Orthorhombic Hf2V2SiGe from first principles

Hf2V2SiGe was derived from HfVGe (I4/mmm) by replacing 50% of the Ge by Si in an ordered pattern.

The geometry is from r2SCAN (VASP, 500 eV cutoff) under symmetry constraints. Single-point runs followed with SOGGA (VASP). Values from PBEsol (VASP) and the machine-learned potential MACE-MPA-0 follow a separate relaxation.

Computing times, on virtual CPUs of a shared Intel Xeon server
Method | k-points | One run
r2SCAN (VASP) | 6×6×6 | not given
r2SCAN (GPAW) | 6×6×6 | 6.4 min on 8 CPUs
PBEsol (VASP) | 6×6×6 | not given
SOGGA (VASP) | 6×6×6 | not given
LAK (VASP) | 6×6×6 | not given
MACE-MPA-0 | n/a | under 1 s on 1 CPU
One run is the wall time to compute the 12-atom cell from scratch, at fixed geometry with those k-points, plus any analysis of its bands, orbitals and charges, which differs between methods.

SOGGA is a GGA for solids, which keeps the gradient expansion to second order. The density of states is a broadened average over interpolated bands, and can be 20% or more from the value at the Fermi level itself.

The crystal is orthorhombic, Cmcm (No. 63), with a = 5.206 Å, b = 14.270 Å, c = 5.206 Å. Its sites are V 8d (1/4, 1/4, 0); Si 4c (0, 0.1235, 1/4); Ge 4c (0, 0.3787, 1/4); Hf 4c (0, 0.0716, 3/4), 4c (0, 0.5744, 1/4).

Property | r2SCAN | PBEsol | MACE-MPA-0 | SOGGA
Formation energy (eV/atom) | −0.725 | −0.714 | −0.646 | n/a
Volume per atom (Å³) | 16.12 | 15.82 | 16.28 | n/a
Bulk modulus (GPa) | n/a | n/a | 145 | n/a
Density of states within 0.4 eV of E_F (states/eV per atom) | 0.52 | 0.58 | n/a | 0.58

It has no band gap in r2SCAN, and the states at the Fermi level are mainly V d and Hf d.

At 0 K, MACE-MPA-0 finds it unstable, with imaginary vibration at the zone centre (down to 114i cm⁻¹).